Relaxed structures: Ti3Ta2Ru4Co

One point defect at a time was put into Ti3Ta2Ru4Co: Ti vacancy (next to 4 Co, 4 Ru, 1 Ta and 5 Ti); Ti-on-Ta antisite (site 1 of 2). The perfect cell has 40 atoms. Its lattice was held, and the atoms relaxed.

Ti3Ta2Ru4Co (P4mm), relaxed in r2SCAN+SOC:
{"group": "P4mm", "cell": {"a": 3.057, "c": 15.654}, "sites": [["Co", "1b", 0.5, 0.5, 0.4972], ["Ru", "1b", 0.5, 0.5, 0.1111], ["Ru", "1b", 0.5, 0.5, 0.3077], ["Ru", "1b", 0.5, 0.5, 0.6861], ["Ru", "1b", 0.5, 0.5, 0.8978], ["Ta", "1a", 0, 0, 0.006], ["Ta", "1a", 0, 0, 0.7908], ["Ti", "1a", 0, 0, 0.2102], ["Ti", "1a", 0, 0, 0.4052], ["Ti", "1a", 0, 0, 0.5878]]}

A neutral Ti vacancy (next to 4 Co, 4 Ru, 1 Ta and 5 Ti) in Ti3Ta2Ru4Co (P4mm), 40-atom cell, relaxed in r2SCAN:
{"group": "I4mm", "cell": {"a": 6.112, "c": 31.331}, "sites": [["Co", "8c", 0.2407, 0.2407, 0.7516], ["Ru", "8c", 0.2486, 0.2486, 0.3455], ["Ru", "8c", 0.2492, 0.2492, 0.0525], ["Ru", "8c", 0.2497, 0.2497, 0.4445], ["Ru", "8c", 0.2498, 0.2498, 0.1568], ["Ta", "2a", 0, 0, 0.1069], ["Ta", "2a", 0, 0, 0.4976], ["Ta", "2a", 0, 0, 0.6066], ["Ta", "2a", 0, 0, 0.9975], ["Ta", "4b", 0, 0.5, 0.1058], ["Ta", "4b", 0, 0.5, 0.4976], ["Ti", "2a", 0, 0, 0.2903], ["Ti", "2a", 0, 0, 0.3936], ["Ti", "2a", 0, 0, 0.7056], ["Ti", "2a", 0, 0, 0.7971], ["Ti", "2a", 0, 0, 0.8948], ["Ti", "4b", 0, 0.5, 0.2053], ["Ti", "4b", 0, 0.5, 0.2968], ["Ti", "4b", 0, 0.5, 0.3946]]}

A neutral Ti vacancy (next to 4 Co, 4 Ru, 1 Ta and 5 Ti) in Ti3Ta2Ru4Co (P4mm), 40-atom cell, relaxed in PBEsol:
{"group": "I4mm", "cell": {"a": 6.065, "c": 31.267}, "sites": [["Co", "8c", 0.2428, 0.2428, 0.7516], ["Ru", "8c", 0.2486, 0.2486, 0.3453], ["Ru", "8c", 0.2488, 0.2488, 0.1576], ["Ru", "8c", 0.2493, 0.2493, 0.0524], ["Ru", "8c", 0.2497, 0.2497, 0.4439], ["Ta", "2a", 0, 0, 0.1068], ["Ta", "2a", 0, 0, 0.4975], ["Ta", "2a", 0, 0, 0.607], ["Ta", "2a", 0, 0, 0.9972], ["Ta", "4b", 0, 0.5, 0.106], ["Ta", "4b", 0, 0.5, 0.4974], ["Ti", "2a", 0, 0, 0.2907], ["Ti", "2a", 0, 0, 0.3936], ["Ti", "2a", 0, 0, 0.7057], ["Ti", "2a", 0, 0, 0.7969], ["Ti", "2a", 0, 0, 0.8946], ["Ti", "4b", 0, 0.5, 0.2054], ["Ti", "4b", 0, 0.5, 0.2968], ["Ti", "4b", 0, 0.5, 0.3944]]}

A neutral Ti vacancy (next to 4 Co, 4 Ru, 1 Ta and 5 Ti) in Ti3Ta2Ru4Co (P4mm), 40-atom cell, relaxed in r2SCAN+SOC:
{"group": "I4mm", "cell": {"a": 6.114, "c": 31.308}, "sites": [["Co", "8c", 0.2405, 0.2405, 0.7516], ["Ru", "8c", 0.2486, 0.2486, 0.3455], ["Ru", "8c", 0.2492, 0.2492, 0.0525], ["Ru", "8c", 0.2497, 0.2497, 0.4446], ["Ru", "8c", 0.2499, 0.2499, 0.1567], ["Ta", "2a", 0, 0, 0.1068], ["Ta", "2a", 0, 0, 0.4977], ["Ta", "2a", 0, 0, 0.6066], ["Ta", "2a", 0, 0, 0.9975], ["Ta", "4b", 0, 0.5, 0.1058], ["Ta", "4b", 0, 0.5, 0.4976], ["Ti", "2a", 0, 0, 0.2902], ["Ti", "2a", 0, 0, 0.3936], ["Ti", "2a", 0, 0, 0.7056], ["Ti", "2a", 0, 0, 0.7971], ["Ti", "2a", 0, 0, 0.8948], ["Ti", "4b", 0, 0.5, 0.2053], ["Ti", "4b", 0, 0.5, 0.2968], ["Ti", "4b", 0, 0.5, 0.3946]]}

A neutral Ti-on-Ta antisite (site 1 of 2) in Ti3Ta2Ru4Co (P4mm), 40-atom cell, relaxed in r2SCAN:
{"group": "I4mm", "cell": {"a": 6.112, "c": 31.331}, "sites": [["Co", "8c", 0.2495, 0.2495, 0.2519], ["Ru", "8c", 0.2481, 0.2481, 0.0477], ["Ru", "8c", 0.249, 0.249, 0.9459], ["Ru", "8c", 0.2499, 0.2499, 0.8469], ["Ru", "8c", 0.25, 0.25, 0.1573], ["Ta", "2a", 0, 0, 0.1039], ["Ta", "2a", 0, 0, 0.4972], ["Ta", "2a", 0, 0, 0.6035], ["Ta", "4b", 0, 0.5, 0.1039], ["Ta", "4b", 0, 0.5, 0.497], ["Ti", "2a", 0, 0, 0.206], ["Ti", "2a", 0, 0, 0.298], ["Ti", "2a", 0, 0, 0.3957], ["Ti", "2a", 0, 0, 0.7059], ["Ti", "2a", 0, 0, 0.7979], ["Ti", "2a", 0, 0, 0.8956], ["Ti", "2a", 0, 0, 0.9969], ["Ti", "4b", 0, 0.5, 0.206], ["Ti", "4b", 0, 0.5, 0.2979], ["Ti", "4b", 0, 0.5, 0.3955]]}

A neutral Ti-on-Ta antisite (site 1 of 2) in Ti3Ta2Ru4Co (P4mm), 40-atom cell, relaxed in PBEsol:
{"group": "I4mm", "cell": {"a": 6.065, "c": 31.267}, "sites": [["Co", "8c", 0.2496, 0.2496, 0.252], ["Ru", "8c", 0.2478, 0.2478, 0.048], ["Ru", "8c", 0.2488, 0.2488, 0.9453], ["Ru", "8c", 0.2499, 0.2499, 0.8469], ["Ru", "8c", 0.25, 0.25, 0.6576], ["Ta", "2a", 0, 0, 0.104], ["Ta", "2a", 0, 0, 0.497], ["Ta", "2a", 0, 0, 0.6035], ["Ta", "4b", 0, 0.5, 0.104], ["Ta", "4b", 0, 0.5, 0.4968], ["Ti", "2a", 0, 0, 0.2062], ["Ti", "2a", 0, 0, 0.298], ["Ti", "2a", 0, 0, 0.3956], ["Ti", "2a", 0, 0, 0.706], ["Ti", "2a", 0, 0, 0.7979], ["Ti", "2a", 0, 0, 0.8954], ["Ti", "2a", 0, 0, 0.9967], ["Ti", "4b", 0, 0.5, 0.2061], ["Ti", "4b", 0, 0.5, 0.2979], ["Ti", "4b", 0, 0.5, 0.3953]]}

A neutral Ti-on-Ta antisite (site 1 of 2) in Ti3Ta2Ru4Co (P4mm), 40-atom cell, relaxed in r2SCAN+SOC:
{"group": "I4mm", "cell": {"a": 6.114, "c": 31.308}, "sites": [["Co", "8c", 0.2496, 0.2496, 0.2518], ["Ru", "8c", 0.2482, 0.2482, 0.0479], ["Ru", "8c", 0.249, 0.249, 0.946], ["Ru", "8c", 0.2499, 0.2499, 0.847], ["Ru", "8c", 0.25, 0.25, 0.1571], ["Ta", "2a", 0, 0, 0.1038], ["Ta", "2a", 0, 0, 0.4972], ["Ta", "2a", 0, 0, 0.6035], ["Ta", "4b", 0, 0.5, 0.1039], ["Ta", "4b", 0, 0.5, 0.4971], ["Ti", "2a", 0, 0, 0.206], ["Ti", "2a", 0, 0, 0.298], ["Ti", "2a", 0, 0, 0.3957], ["Ti", "2a", 0, 0, 0.7059], ["Ti", "2a", 0, 0, 0.7979], ["Ti", "2a", 0, 0, 0.8956], ["Ti", "2a", 0, 0, 0.997], ["Ti", "4b", 0, 0.5, 0.2059], ["Ti", "4b", 0, 0.5, 0.2979], ["Ti", "4b", 0, 0.5, 0.3955]]}
